Relaxed structures: Ga7AlP3As5

Biaxial strain was applied to Ga7AlP3As5 in the (001) plane. Positive strain is tensile. Indices refer to the conventional cell of the ordered crystal (Pm). The atoms and the rest of the lattice relaxed, so that the only stress is the imposed one.

Ga7AlP3As5 (Pm), -2% biaxial strain in the (001) plane, relaxed in PBEsol (VASP):
{"group": "Pm", "cell": {"a": 6.695, "b": 3.867, "c": 13.196, "beta": 99.77}, "sites": [["Al", "1b", 0.751, 0.5, 0.7579], ["As", "1a", 0.0593, 0, 0.1857], ["As", "1a", 0.3138, 0, 0.938], ["As", "1a", 0.5659, 0, 0.6867], ["As", "1b", 0.0577, 0.5, 0.6847], ["As", "1b", 0.3124, 0.5, 0.4346], ["Ga", "1a", 0.2511, 0, 0.7499], ["Ga", "1a", 0.5074, 0, 0.4994], ["Ga", "1a", 0.744, 0, 0.2528], ["Ga", "1a", 0.9931, 0, 0.9991], ["Ga", "1b", 0.2571, 0.5, 0.2474], ["Ga", "1b", 0.5081, 0.5, 0.0058], ["Ga", "1b", 0.9914, 0.5, 0.4962], ["P", "1a", 0.8106, 0, 0.4344], ["P", "1b", 0.566, 0.5, 0.1878], ["P", "1b", 0.8113, 0.5, 0.9394]]}

Ga7AlP3As5 (Pm), -1% biaxial strain in the (001) plane, relaxed in PBEsol (VASP):
{"group": "Pm", "cell": {"a": 6.763, "b": 3.906, "c": 13.137, "beta": 99.92}, "sites": [["Al", "1b", 0.7508, 0.5, 0.7572], ["As", "1a", 0.0597, 0, 0.1863], ["As", "1a", 0.3138, 0, 0.9386], ["As", "1a", 0.5658, 0, 0.6874], ["As", "1b", 0.0583, 0.5, 0.6854], ["As", "1b", 0.3126, 0.5, 0.4352], ["Ga", "1a", 0.251, 0, 0.7494], ["Ga", "1a", 0.5072, 0, 0.4989], ["Ga", "1a", 0.7438, 0, 0.2522], ["Ga", "1a", 0.9927, 0, 0.9986], ["Ga", "1b", 0.257, 0.5, 0.2469], ["Ga", "1b", 0.508, 0.5, 0.0052], ["Ga", "1b", 0.9912, 0.5, 0.4958], ["P", "1a", 0.8107, 0, 0.4349], ["P", "1b", 0.566, 0.5, 0.1882], ["P", "1b", 0.8115, 0.5, 0.9398]]}

Ga7AlP3As5 (Pm), +1% biaxial strain in the (001) plane, relaxed in PBEsol (VASP):
{"group": "Pm", "cell": {"a": 6.9, "b": 3.985, "c": 13.026, "beta": 100.2}, "sites": [["Al", "1b", 0.7505, 0.5, 0.7558], ["As", "1a", 0.0602, 0, 0.1875], ["As", "1a", 0.3139, 0, 0.9398], ["As", "1a", 0.5659, 0, 0.6887], ["As", "1b", 0.0593, 0.5, 0.6867], ["As", "1b", 0.3132, 0.5, 0.4363], ["Ga", "1a", 0.2507, 0, 0.7486], ["Ga", "1a", 0.5069, 0, 0.498], ["Ga", "1a", 0.7432, 0, 0.2512], ["Ga", "1a", 0.992, 0, 0.9977], ["Ga", "1b", 0.2567, 0.5, 0.2458], ["Ga", "1b", 0.5077, 0.5, 0.0038], ["Ga", "1b", 0.9911, 0.5, 0.4949], ["P", "1a", 0.8109, 0, 0.4358], ["P", "1b", 0.5659, 0.5, 0.1889], ["P", "1b", 0.8118, 0.5, 0.9403]]}

Ga7AlP3As5 (Pm), +2% biaxial strain in the (001) plane, relaxed in PBEsol (VASP):
{"group": "Pm", "cell": {"a": 6.968, "b": 4.025, "c": 12.974, "beta": 100.35}, "sites": [["Al", "1b", 0.7503, 0.5, 0.7551], ["As", "1a", 0.0605, 0, 0.1881], ["As", "1a", 0.314, 0, 0.9403], ["As", "1a", 0.5659, 0, 0.6894], ["As", "1b", 0.0597, 0.5, 0.6872], ["As", "1b", 0.3135, 0.5, 0.4368], ["Ga", "1a", 0.2506, 0, 0.7483], ["Ga", "1a", 0.5068, 0, 0.4976], ["Ga", "1a", 0.743, 0, 0.2507], ["Ga", "1a", 0.9918, 0, 0.9973], ["Ga", "1b", 0.2566, 0.5, 0.2454], ["Ga", "1b", 0.5077, 0.5, 0.0031], ["Ga", "1b", 0.9909, 0.5, 0.4946], ["P", "1a", 0.8109, 0, 0.4363], ["P", "1b", 0.5658, 0.5, 0.1892], ["P", "1b", 0.812, 0.5, 0.9406]]}

Ga7AlP3As5 (Pm), +2% biaxial strain in the (001) plane, other dimensions held, relaxed in PBEsol (VASP):
{"group": "Pm", "cell": {"a": 6.968, "b": 4.025, "c": 13.089, "beta": 100.26}, "sites": [["Al", "1b", 0.7503, 0.5, 0.7555], ["As", "1a", 0.0604, 0, 0.1876], ["As", "1a", 0.314, 0, 0.9399], ["As", "1a", 0.5658, 0, 0.689], ["As", "1b", 0.0595, 0.5, 0.6869], ["As", "1b", 0.3134, 0.5, 0.4364], ["Ga", "1a", 0.2507, 0, 0.7486], ["Ga", "1a", 0.5069, 0, 0.4979], ["Ga", "1a", 0.7432, 0, 0.2511], ["Ga", "1a", 0.992, 0, 0.9976], ["Ga", "1b", 0.2566, 0.5, 0.2457], ["Ga", "1b", 0.5078, 0.5, 0.0036], ["Ga", "1b", 0.9911, 0.5, 0.4949], ["P", "1a", 0.8108, 0, 0.436], ["P", "1b", 0.5657, 0.5, 0.1889], ["P", "1b", 0.8118, 0.5, 0.9403]]}
